Relaxed structures: VZrSe4

Biaxial strain was applied to a sheet of VZrSe4 in its plane. Positive strain is tensile. Only the atoms relaxed in the strained cells.

A sheet of VZrSe4, spin-polarized, relaxed in revPBE (SIESTA):
6
Lattice="6.3302 0 0 0 3.6638 0 0 0 16.1854" pbc="T T F"
Se 2.039 0 6.462
Se 5.371 1.832 6.534
V 0 0 8.093
Zr 3.165 1.832 8.093
Se 4.291 0 9.723
Se 0.959 1.832 9.651

A sheet of VZrSe4, +1.2% biaxial strain in its plane, spin-polarized, relaxed in PBE (VASP):
6
Lattice="6.3118 0 0 0 3.638 0 0 0 16.1854" pbc="T T F"
Se 2.014 0 6.49
Se 5.37 1.819 6.566
V 0 0 8.093
Zr 3.156 1.819 8.093
Se 0.942 1.819 9.619
Se 4.298 0 9.696

A sheet of VZrSe4, +1.2% biaxial strain in its plane, spin-polarized, relaxed in revPBE (SIESTA):
6
Lattice="6.4067 0 0 0 3.7082 0 0 0 16.1854" pbc="T T F"
Se 2.063 0 6.483
Se 5.436 1.854 6.554
V 0 0 8.093
Zr 3.203 1.854 8.093
Se 0.97 1.854 9.631
Se 4.344 0 9.703

A sheet of VZrSe4, +2.4% biaxial strain in its plane, spin-polarized, relaxed in PBE (VASP):
6
Lattice="6.3866 0 0 0 3.6811 0 0 0 16.1854" pbc="T T F"
Se 2.038 0 6.51
Se 5.434 1.841 6.585
V 0 0 8.093
Zr 3.193 1.841 8.093
Se 0.953 1.841 9.6
Se 4.349 0 9.676

A sheet of VZrSe4, +2.4% biaxial strain in its plane, spin-polarized, relaxed in revPBE (SIESTA):
6
Lattice="6.4827 0 0 0 3.7522 0 0 0 16.1854" pbc="T T F"
Se 2.087 0 6.502
Se 5.501 1.876 6.574
V 0 0 8.093
Zr 3.241 1.876 8.093
Se 0.982 1.876 9.611
Se 4.396 0 9.683

A sheet of VZrSe4, +3.6% biaxial strain in its plane, spin-polarized, relaxed in PBE (VASP):
6
Lattice="6.4614 0 0 0 3.7242 0 0 0 16.1854" pbc="T T F"
Se 2.062 0 6.53
Se 5.497 1.862 6.606
V 0 0 8.093
Zr 3.231 1.862 8.093
Se 0.964 1.862 9.58
Se 4.399 0 9.656

A sheet of VZrSe4, +3.6% biaxial strain in its plane, spin-polarized, relaxed in revPBE (SIESTA):
6
Lattice="6.5586 0 0 0 3.7962 0 0 0 16.1854" pbc="T T F"
Se 2.111 0 6.523
Se 5.565 1.898 6.595
V 0 0 8.093
Zr 3.279 1.898 8.093
Se 0.994 1.898 9.591
Se 4.448 0 9.663
